Relaxed structures: TiTaRu2

In TiTaRu2, every Ti atom was replaced by Al or Pt. Each began in the structure of TiTaRu2, and the atoms and the lattice relaxed within its symmetry.

TiTaRu2 (Fm-3m), relaxed in SCAN (GPAW):
{"group": "Fm-3m", "cell": {"a": 6.205}, "sites": [["Ru", "8c", 0.25, 0.25, 0.25], ["Ta", "4b", 0, 0, 0.5], ["Ti", "4a", 0, 0, 0]]}

AlTaRu2 (Fm-3m), relaxed in PBE (VASP):
{"group": "Fm-3m", "cell": {"a": 6.183}, "sites": [["Al", "4a", 0, 0, 0], ["Ru", "8c", 0.25, 0.25, 0.25], ["Ta", "4b", 0, 0, 0.5]]}

AlTaRu2 (Fm-3m), relaxed in SCAN (GPAW):
{"group": "Fm-3m", "cell": {"a": 6.125}, "sites": [["Al", "4a", 0, 0, 0], ["Ru", "8c", 0.25, 0.25, 0.25], ["Ta", "4b", 0, 0, 0.5]]}

PtTaRu2 (Fm-3m), unstable to distortion according to a learned potential, relaxed in PBE (VASP):
{"group": "Fm-3m", "cell": {"a": 6.273}, "sites": [["Pt", "4a", 0, 0, 0], ["Ru", "8c", 0.25, 0.25, 0.25], ["Ta", "4b", 0, 0, 0.5]]}

PtTaRu2 (Fm-3m), unstable to distortion according to a learned potential, relaxed in PBEsol (Quantum ESPRESSO):
{"group": "Fm-3m", "cell": {"a": 6.198}, "sites": [["Pt", "4a", 0, 0, 0], ["Ru", "8c", 0.25, 0.25, 0.25], ["Ta", "4b", 0, 0, 0.5]]}

PtTaRu2 (Fm-3m), unstable to distortion according to a learned potential, relaxed in SCAN (GPAW):
{"group": "Fm-3m", "cell": {"a": 6.197}, "sites": [["Pt", "4a", 0, 0, 0], ["Ru", "8c", 0.25, 0.25, 0.25], ["Ta", "4b", 0, 0, 0.5]]}

PtTaRu2 (Fm-3m), held on the lattice of TiTaRu2, relaxed in PBE (VASP):
{"group": "Fm-3m", "cell": {"a": 6.258}, "sites": [["Pt", "4a", 0, 0, 0], ["Ru", "8c", 0.25, 0.25, 0.25], ["Ta", "4b", 0, 0, 0.5]]}

PtTaRu2 (Fm-3m), held on the lattice of TiTaRu2, relaxed in PBEsol (Quantum ESPRESSO):
{"group": "Fm-3m", "cell": {"a": 6.187}, "sites": [["Pt", "4a", 0, 0, 0], ["Ru", "8c", 0.25, 0.25, 0.25], ["Ta", "4b", 0, 0, 0.5]]}

PtTaRu2 (Fm-3m), held on the lattice of TiTaRu2, relaxed in SCAN (GPAW):
{"group": "Fm-3m", "cell": {"a": 6.205}, "sites": [["Pt", "4a", 0, 0, 0], ["Ru", "8c", 0.25, 0.25, 0.25], ["Ta", "4b", 0, 0, 0.5]]}
